Computed properties of SiGe3Cl8 (Pm)

This crystal was modelled from SiCl2 (P212121) by replacing 75% of the Si by Ge in an ordered pattern.

VASP relaxed the cell in HSE06+D3, with PBE PAW potentials (Si, Cl, Ge_d), a 500 eV cutoff, Gaussian smearing of 0.02 eV, 25% exact exchange screened at 0.2 1/Å, and energies, forces and stresses corrected to twice the k-points along each axis by r2SCAN's change. That geometry also served for G0W0@HSE06 (VASP). A copy was also relaxed with r2SCAN+D3(BJ) (our DFT code).

Computing times, on virtual CPUs of a shared AMD EPYC server
Method | k-points | One run
HSE06+D3 (VASP) | 3×2×1 | not given
r2SCAN+D3(BJ) (our DFT code) | 7×4×2 | 89 s on 1 CPU
DSH (VASP) | 4×2×1 | not given
G0W0@HSE06 (VASP) | 3×2×1 | not given
evGW@r2SCAN (VASP) | 3×2×1 | not given
One run is the wall time to compute the 12-atom cell from scratch, at fixed geometry with those k-points, plus any analysis of its bands, orbitals and charges, which differs between methods. One run of DSH (VASP) leaves out the run for its permittivity. Semilocal runs correct the energies, forces and stresses of HSE06+D3 (VASP) for a coarse k-mesh, and a single run's time leaves them out.

The G0W0@HSE06 gap is rough, as its basis and k-mesh aren't fully converged. HSE06+D3 (VASP): In tests on layered crystals, this functional mostly had a layer's own lattice within 1%, but put the layers 2 to 3% too far apart. The HSE06+D3 k-mesh is coarse, which can put its gap about 0.1 eV off.

The crystal is monoclinic (Pm). Its primitive cell in extended XYZ format, in Å:
12
Lattice="4.1428 0 0 0 6.8076 -0.0458 0 -0.0903 13.166" pbc="T T T"
Ge 0 1.096 0.147
Ge 2.071 5.603 6.688
Ge 2.071 2.272 12.995
Si 0 4.38 6.393
Cl 0 0.335 2.144
Cl 2.071 6.435 8.667
Cl 2.071 3.058 11.007
Cl 0 3.667 4.487
Cl 0 6.185 11.889
Cl 2.071 0.424 5.333
Cl 2.071 3.982 1.224
Cl 0 2.865 7.747

At 0 K, HSE06+D3 finds no imaginary vibration at the zone centre.

Method | Band gap (eV) | Formation energy (eV/atom) | Volume per atom (Å³) | Harmonic-mean electron mass (m_e)
HSE06+D3 | 2.54 | n/a | 30.94 | n/a
G0W0@HSE06 | 3.85 | n/a | n/a | n/a
r2SCAN+D3(BJ) | 1.79 | −0.988 | 28.97 | 0.305

In HSE06+D3 the gap is nearly direct; the valence edge is mainly Cl p and Ge p; the conduction edge is mainly Ge s and Ge p. evGW@r2SCAN tends to overestimate gaps. The self-consistent evGW@r2SCAN in the program VASP gives a band gap of 4.11 eV. Local-orbital LDA in the program CP2K disagrees on the volume per atom, giving 25.98 Å³.